Relaxed structures: In3Al3P4As2

In In3Al3P4As2, one P atom in 12 (site 4 of 4) was replaced by N, Si or S. All runs used one cell of 36 atoms, in which the atoms and the lattice relaxed.

N substituting for P (site 4 of 4) in In3Al3P4As2 (P3m1), 1 in 12, relaxed in r2SCAN:
{"group": "P31m", "cell": {"a": 6.978, "c": 19.772}, "sites": [["Al", "1a", 0, 0, 0.3299], ["Al", "1a", 0, 0, 0.8504], ["Al", "2b", "1/3", "2/3", 0.3306], ["Al", "2b", "1/3", "2/3", 0.8325], ["Al", "3c", 0, 0.3291, 0.6728], ["As", "1a", 0, 0, 0.4535], ["As", "2b", "1/3", "2/3", 0.4537], ["As", "3c", 0, 0.3251, 0.7971], ["In", "3c", 0, 0.3356, 0.1649], ["In", "3c", 0, 0.6663, 0.5075], ["In", "3c", 0, 0.7017, 0.9881], ["N", "1a", 0, 0, 0.9466], ["P", "2b", "1/3", "2/3", 0.9505], ["P", "3c", 0, 0.3346, 0.2945], ["P", "3c", 0, 0.6643, 0.6366], ["P", "3c", 0, 0.6717, 0.1169]]}

N substituting for P (site 4 of 4) in In3Al3P4As2 (P3m1), 1 in 12, relaxed in PBEsol:
{"group": "P31m", "cell": {"a": 6.959, "c": 19.704}, "sites": [["Al", "1a", 0, 0, 0.3295], ["Al", "1a", 0, 0, 0.851], ["Al", "2b", "1/3", "2/3", 0.3301], ["Al", "2b", "1/3", "2/3", 0.8325], ["Al", "3c", 0, 0.3289, 0.6725], ["As", "1a", 0, 0, 0.4536], ["As", "2b", "1/3", "2/3", 0.4536], ["As", "3c", 0, 0.3242, 0.7972], ["In", "3c", 0, 0.3356, 0.1648], ["In", "3c", 0, 0.6662, 0.5076], ["In", "3c", 0, 0.7015, 0.9883], ["N", "1a", 0, 0, 0.9476], ["P", "2b", "1/3", "2/3", 0.9508], ["P", "3c", 0, 0.3346, 0.2942], ["P", "3c", 0, 0.664, 0.6365], ["P", "3c", 0, 0.6716, 0.1169]]}

N substituting for P (site 4 of 4) in In3Al3P4As2 (P3m1), 1 in 12, relaxed in HSE06:
{"group": "P31m", "cell": {"a": 6.976, "c": 19.757}, "sites": [["Al", "1a", 0, 0, 0.3297], ["Al", "1a", 0, 0, 0.8511], ["Al", "2b", "1/3", "2/3", 0.3304], ["Al", "2b", "1/3", "2/3", 0.8327], ["Al", "3c", 0, 0.329, 0.6728], ["As", "1a", 0, 0, 0.4537], ["As", "2b", "1/3", "2/3", 0.4538], ["As", "3c", 0, 0.3248, 0.7973], ["In", "3c", 0, 0.3356, 0.1646], ["In", "3c", 0, 0.6663, 0.5075], ["In", "3c", 0, 0.7016, 0.988], ["N", "1a", 0, 0, 0.9473], ["P", "2b", "1/3", "2/3", 0.9507], ["P", "3c", 0, 0.3346, 0.2942], ["P", "3c", 0, 0.6643, 0.6365], ["P", "3c", 0, 0.6717, 0.1168]]}

Si substituting for P (site 4 of 4) in In3Al3P4As2 (P3m1), 1 in 12, spin-polarized, relaxed in r2SCAN:
{"group": "P31m", "cell": {"a": 7.035, "c": 20.129}, "sites": [["Al", "1a", 0, 0, 0.3321], ["Al", "1a", 0, 0, 0.8276], ["Al", "2b", "1/3", "2/3", 0.3319], ["Al", "2b", "1/3", "2/3", 0.8317], ["Al", "3c", 0, 0.3351, 0.668], ["As", "1a", 0, 0, 0.4535], ["As", "2b", "1/3", "2/3", 0.4536], ["As", "3c", 0, 0.336, 0.7899], ["In", "3c", 0, 0.3314, 0.1698], ["In", "3c", 0, 0.6669, 0.5061], ["In", "3c", 0, 0.6695, 0.9971], ["P", "2b", "1/3", "2/3", 0.9499], ["P", "3c", 0, 0.3329, 0.2977], ["P", "3c", 0, 0.6642, 0.1239], ["P", "3c", 0, 0.6677, 0.6328], ["Si", "1a", 0, 0, 0.9469]]}

Si substituting for P (site 4 of 4) in In3Al3P4As2 (P3m1), 1 in 12, spin-polarized, relaxed in PBEsol:
{"group": "P31m", "cell": {"a": 7.015, "c": 20.057}, "sites": [["Al", "1a", 0, 0, 0.3315], ["Al", "1a", 0, 0, 0.8275], ["Al", "2b", "1/3", "2/3", 0.3313], ["Al", "2b", "1/3", "2/3", 0.8322], ["Al", "3c", 0, 0.3353, 0.6678], ["As", "1a", 0, 0, 0.4534], ["As", "2b", "1/3", "2/3", 0.4535], ["As", "3c", 0, 0.3363, 0.79], ["In", "3c", 0, 0.3313, 0.1696], ["In", "3c", 0, 0.667, 0.5063], ["In", "3c", 0, 0.6695, 0.9973], ["P", "2b", "1/3", "2/3", 0.9506], ["P", "3c", 0, 0.3329, 0.2974], ["P", "3c", 0, 0.6641, 0.1239], ["P", "3c", 0, 0.6679, 0.6328], ["Si", "1a", 0, 0, 0.9472]]}

S substituting for P (site 4 of 4) in In3Al3P4As2 (P3m1), 1 in 12, relaxed in r2SCAN:
{"group": "P31m", "cell": {"a": 7.036, "c": 20.084}, "sites": [["Al", "1a", 0, 0, 0.3327], ["Al", "1a", 0, 0, 0.8288], ["Al", "2b", "1/3", "2/3", 0.3327], ["Al", "2b", "1/3", "2/3", 0.8293], ["Al", "3c", 0, 0.3325, 0.6677], ["As", "1a", 0, 0, 0.4541], ["As", "2b", "1/3", "2/3", 0.4541], ["As", "3c", 0, 0.3328, 0.7911], ["In", "3c", 0, 0.3351, 0.1704], ["In", "3c", 0, 0.6569, 0.9974], ["In", "3c", 0, 0.6666, 0.5062], ["P", "2b", "1/3", "2/3", 0.947], ["P", "3c", 0, 0.3335, 0.2978], ["P", "3c", 0, 0.6662, 0.6338], ["P", "3c", 0, 0.6688, 0.123], ["S", "1a", 0, 0, 0.9463]]}

S substituting for P (site 4 of 4) in In3Al3P4As2 (P3m1), 1 in 12, relaxed in PBEsol:
{"group": "P31m", "cell": {"a": 7.027, "c": 19.97}, "sites": [["Al", "1a", 0, 0, 0.332], ["Al", "1a", 0, 0, 0.8296], ["Al", "2b", "1/3", "2/3", 0.3322], ["Al", "2b", "1/3", "2/3", 0.8289], ["Al", "3c", 0, 0.3322, 0.6674], ["As", "1a", 0, 0, 0.4542], ["As", "2b", "1/3", "2/3", 0.4542], ["As", "3c", 0, 0.3323, 0.7914], ["In", "3c", 0, 0.3354, 0.1699], ["In", "3c", 0, 0.6565, 0.9973], ["In", "3c", 0, 0.6666, 0.5063], ["P", "2b", "1/3", "2/3", 0.9473], ["P", "3c", 0, 0.3336, 0.2974], ["P", "3c", 0, 0.666, 0.634], ["P", "3c", 0, 0.6692, 0.1231], ["S", "1a", 0, 0, 0.948]]}
